Relaxed structures: Ru5Ni2

Films of Ru5Ni2 were cut with (0001) or (10-11) faces. Each has the bulk's composition, and bare surfaces. Indices refer to the conventional cell of the ordered crystal (R-3m). On the cubic axes of the simpler crystal in which Ni and Ru aren't told apart, (0001) is of the type {111} and (10-11) is of the type {955}. The in-plane lattice was held at the bulk's, and all atoms relaxed.

The (0001) surface of Ru5Ni2 (R-3m), 14.8 Å film, relaxed in r2SCAN:
7
Lattice="2.6462 0 0 -1.3231 2.2917 0 0 0 25.6775" pbc="T T F"
Ru 0 1.528 6.576
Ni 1.323 0.764 8.563
Ru 0 0 10.673
Ru 0 1.528 12.839
Ru 1.323 0.764 15.005
Ni 0 0 17.114
Ru 0 1.528 19.101

The (0001) surface of Ru5Ni2 (R-3m), 14.8 Å film, relaxed in PBEsol:
7
Lattice="2.6349 0 0 -1.3175 2.2819 0 0 0 25.6775" pbc="T T F"
Ru 0 1.521 6.591
Ni 1.317 0.761 8.582
Ru 0 0 10.682
Ru 0 1.521 12.839
Ru 1.317 0.761 14.996
Ni 0 0 17.096
Ru 0 1.521 19.087

The (10-11) surface of Ru5Ni2 (R-3m), 11.4 Å film, relaxed in r2SCAN:
35
Lattice="2.6462 0 0 -1.3231 14.8476 0 0 0 24.0711" pbc="T T F"
Ni 1.323 10.479 6.828
Ru 0 2.048 6.915
Ru 0 8.405 7.237
Ru 0 14.784 7.492
Ru 1.323 6.24 7.821
Ru 1.323 12.518 8.115
Ni 0 4.083 8.561
Ni 0 10.382 8.899
Ru 1.323 1.963 9.054
Ru 1.323 8.204 9.4
Ru 1.323 14.617 9.725
Ru 0 6.087 10.057
Ru 0 12.432 10.368
Ni 1.323 3.954 10.791
Ni 1.323 10.282 11.082
Ru 0 1.834 11.411
Ru 0 8.14 11.726
Ru 0 14.494 12.036
Ru 1.323 6.001 12.345
Ru 1.323 12.308 12.66
Ni 0 3.859 12.989
Ni 0 10.187 13.28
Ru 1.323 1.709 13.703
Ru 1.323 8.055 14.014
Ru 1.323 14.372 14.346
Ru 0 5.937 14.671
Ru 0 12.178 15.017
Ni 1.323 3.76 15.172
Ni 1.323 10.058 15.51
Ru 0 1.623 15.956
Ru 0 7.901 16.25
Ru 0 14.204 16.579
Ru 1.323 5.736 16.834
Ni 0 3.662 17.243
Ru 1.323 12.093 17.156

The (10-11) surface of Ru5Ni2 (R-3m), 11.4 Å film, relaxed in PBEsol:
35
Lattice="2.6349 0 0 -1.3175 14.7948 0 0 0 24.0711" pbc="T T F"
Ni 1.317 10.439 6.837
Ru 0 2.046 6.942
Ru 0 8.372 7.252
Ru 0 14.731 7.511
Ru 1.317 6.218 7.839
Ru 1.317 12.48 8.128
Ni 0 4.07 8.569
Ni 0 10.348 8.902
Ru 1.317 1.954 9.078
Ru 1.317 8.181 9.414
Ru 1.317 14.561 9.735
Ru 0 6.068 10.068
Ru 0 12.387 10.375
Ni 1.317 3.941 10.791
Ni 1.317 10.245 11.082
Ru 0 1.826 11.413
Ru 0 8.112 11.725
Ru 0 14.443 12.036
Ru 1.317 5.979 12.346
Ru 1.317 12.265 12.658
Ni 0 3.846 12.989
Ni 0 10.149 13.28
Ru 1.317 1.704 13.696
Ru 1.317 8.023 14.003
Ru 1.317 14.324 14.336
Ru 0 5.91 14.657
Ru 0 12.136 14.993
Ni 1.317 3.743 15.169
Ni 1.317 10.021 15.502
Ru 0 1.611 15.943
Ru 0 7.873 16.232
Ru 0 14.155 16.56
Ru 1.317 5.719 16.82
Ru 1.317 12.045 17.129
Ni 0 3.651 17.234
